Relaxed structures: GeSiN2O

A uniaxial stress strained GeSiN2O along [010]. Positive strain is tensile. Indices refer to the conventional cell of the ordered crystal (Cm). The atoms and the rest of the lattice relaxed, so that the only stress is the imposed one.

GeSiN2O (Cm), -1.5% uniaxial strain along [010], relaxed in PBE (VASP):
{"group": "Cm", "cell": {"a": 5.702, "b": 9.03, "c": 5.044, "beta": 90.5}, "sites": [["Ge", "4b", 0.353, 0.3206, 0.7246], ["N", "4b", 0.1386, 0.201, 0.8912], ["N", "4b", 0.3886, 0.2727, 0.3704], ["O", "2a", 0.1929, 0, 0.3063], ["O", "2a", 0.2362, 0.5, 0.7771], ["Si", "4b", 0.1553, 0.1748, 0.2295]]}

GeSiN2O (Cm), +1.5% uniaxial strain along [010], relaxed in PBE (VASP):
{"group": "Cm", "cell": {"a": 5.645, "b": 9.305, "c": 5.024, "beta": 90.54}, "sites": [["Ge", "4b", 0.35, 0.3229, 0.7256], ["N", "4b", 0.1389, 0.2023, 0.8916], ["N", "4b", 0.3892, 0.2722, 0.3721], ["O", "2a", 0.1898, 0, 0.2989], ["O", "2a", 0.2394, 0.5, 0.7762], ["Si", "4b", 0.1573, 0.1727, 0.2304]]}
